Relaxed structures: UAl3

In UAl3, one Al atom in 24 was replaced by Si, In or Sn. All runs used one cell of 32 atoms, in which the atoms and the lattice relaxed.

Si substituting for Al in UAl3 (Pm-3m), 1 in 24, spin-polarized, not the ground state, relaxed in PBEsol:
{"group": "P4/mmm", "cell": {"a": 8.391, "c": 8.459}, "sites": [["Al", "1b", 0, 0, 0.5], ["Al", "1c", 0.5, 0.5, 0], ["Al", "1d", 0.5, 0.5, 0.5], ["Al", "2e", 0, 0.5, 0.5], ["Al", "2f", 0, 0.5, 0], ["Al", "8s", 0, 0.2504, 0.2536], ["Al", "8t", 0.2508, 0.5, 0.2476], ["Si", "1a", 0, 0, 0], ["U", "4j", 0.2433, 0.2433, 0], ["U", "4k", 0.251, 0.251, 0.5]]}

Si substituting for Al in UAl3 (Pm-3m), 1 in 24, spin-polarized, not the ground state, relaxed in LDA:
{"group": "P4/mmm", "cell": {"a": 8.324, "c": 8.389}, "sites": [["Al", "1a", 0, 0, 0], ["Al", "1b", 0, 0, 0.5], ["Al", "1d", 0.5, 0.5, 0.5], ["Al", "2e", 0, 0.5, 0.5], ["Al", "2f", 0, 0.5, 0], ["Al", "8s", 0, 0.2491, 0.2475], ["Al", "8t", 0.2495, 0.5, 0.2534], ["Si", "1c", 0.5, 0.5, 0], ["U", "4j", 0.2567, 0.2567, 0], ["U", "4k", 0.2491, 0.2491, 0.5]]}

Si substituting for Al in UAl3 (Pm-3m), 1 in 24, spin-polarized, not the ground state, relaxed in HSE06 (doubtful):
{"group": "P4/mmm", "cell": {"a": 8.561, "c": 8.629}, "sites": [["Al", "1b", 0, 0, 0.5], ["Al", "1c", 0.5, 0.5, 0], ["Al", "1d", 0.5, 0.5, 0.5], ["Al", "2e", 0, 0.5, 0.5], ["Al", "2f", 0, 0.5, 0], ["Al", "8s", 0, 0.2498, 0.2533], ["Al", "8t", 0.251, 0.5, 0.248], ["Si", "1a", 0, 0, 0], ["U", "4j", 0.2445, 0.2445, 0], ["U", "4k", 0.2506, 0.2506, 0.5]]}

In substituting for Al in UAl3 (Pm-3m), 1 in 24, spin-polarized, not the ground state, relaxed in PBEsol:
{"group": "P4/mmm", "cell": {"a": 8.484, "c": 8.434}, "sites": [["Al", "1a", 0, 0, 0], ["Al", "1b", 0, 0, 0.5], ["Al", "1d", 0.5, 0.5, 0.5], ["Al", "2e", 0, 0.5, 0.5], ["Al", "2f", 0, 0.5, 0], ["Al", "8s", 0, 0.2491, 0.2515], ["Al", "8t", 0.2443, 0.5, 0.2514], ["In", "1c", 0.5, 0.5, 0], ["U", "4j", 0.2459, 0.2459, 0], ["U", "4k", 0.2502, 0.2502, 0.5]]}

In substituting for Al in UAl3 (Pm-3m), 1 in 24, spin-polarized, not the ground state, relaxed in LDA:
{"group": "P4/mmm", "cell": {"a": 8.416, "c": 8.367}, "sites": [["Al", "1a", 0, 0, 0], ["Al", "1b", 0, 0, 0.5], ["Al", "1d", 0.5, 0.5, 0.5], ["Al", "2e", 0, 0.5, 0.5], ["Al", "2f", 0, 0.5, 0], ["Al", "8s", 0, 0.2492, 0.2515], ["Al", "8t", 0.2445, 0.5, 0.2514], ["In", "1c", 0.5, 0.5, 0], ["U", "4j", 0.2458, 0.2458, 0], ["U", "4k", 0.2503, 0.2503, 0.5]]}

In substituting for Al in UAl3 (Pm-3m), 1 in 24, spin-polarized, not the ground state, relaxed in HSE06 (doubtful):
{"group": "P4/mmm", "cell": {"a": 8.655, "c": 8.609}, "sites": [["Al", "1b", 0, 0, 0.5], ["Al", "1c", 0.5, 0.5, 0], ["Al", "1d", 0.5, 0.5, 0.5], ["Al", "2e", 0, 0.5, 0.5], ["Al", "2f", 0, 0.5, 0], ["Al", "8s", 0, 0.257, 0.2515], ["Al", "8t", 0.2506, 0.5, 0.2512], ["In", "1a", 0, 0, 0], ["U", "4j", 0.2534, 0.2534, 0], ["U", "4k", 0.25, 0.25, 0.5]]}

Sn substituting for Al in UAl3 (Pm-3m), 1 in 24, spin-polarized, not the ground state, relaxed in PBEsol:
{"group": "P4/mmm", "cell": {"a": 8.472, "c": 8.449}, "sites": [["Al", "1b", 0, 0, 0.5], ["Al", "1c", 0.5, 0.5, 0], ["Al", "1d", 0.5, 0.5, 0.5], ["Al", "2e", 0, 0.5, 0.5], ["Al", "2f", 0, 0.5, 0], ["Al", "8s", 0, 0.2573, 0.2534], ["Al", "8t", 0.2516, 0.5, 0.2507], ["Sn", "1a", 0, 0, 0], ["U", "4j", 0.252, 0.252, 0], ["U", "4k", 0.2503, 0.2503, 0.5]]}

Sn substituting for Al in UAl3 (Pm-3m), 1 in 24, spin-polarized, not the ground state, relaxed in LDA:
{"group": "P4/mmm", "cell": {"a": 8.405, "c": 8.378}, "sites": [["Al", "1b", 0, 0, 0.5], ["Al", "1c", 0.5, 0.5, 0], ["Al", "1d", 0.5, 0.5, 0.5], ["Al", "2e", 0, 0.5, 0.5], ["Al", "2f", 0, 0.5, 0], ["Al", "8s", 0, 0.2573, 0.2534], ["Al", "8t", 0.2516, 0.5, 0.2507], ["Sn", "1a", 0, 0, 0], ["U", "4j", 0.2521, 0.2521, 0], ["U", "4k", 0.2502, 0.2502, 0.5]]}

Sn substituting for Al in UAl3 (Pm-3m), 1 in 24, spin-polarized, not the ground state, relaxed in HSE06 (doubtful):
{"group": "P4/mmm", "cell": {"a": 8.641, "c": 8.616}, "sites": [["Al", "1a", 0, 0, 0], ["Al", "1b", 0, 0, 0.5], ["Al", "1d", 0.5, 0.5, 0.5], ["Al", "2e", 0, 0.5, 0.5], ["Al", "2f", 0, 0.5, 0], ["Al", "8s", 0, 0.2484, 0.2504], ["Al", "8t", 0.2416, 0.5, 0.2536], ["Sn", "1c", 0.5, 0.5, 0], ["U", "4j", 0.2487, 0.2487, 0], ["U", "4k", 0.2497, 0.2497, 0.5]]}
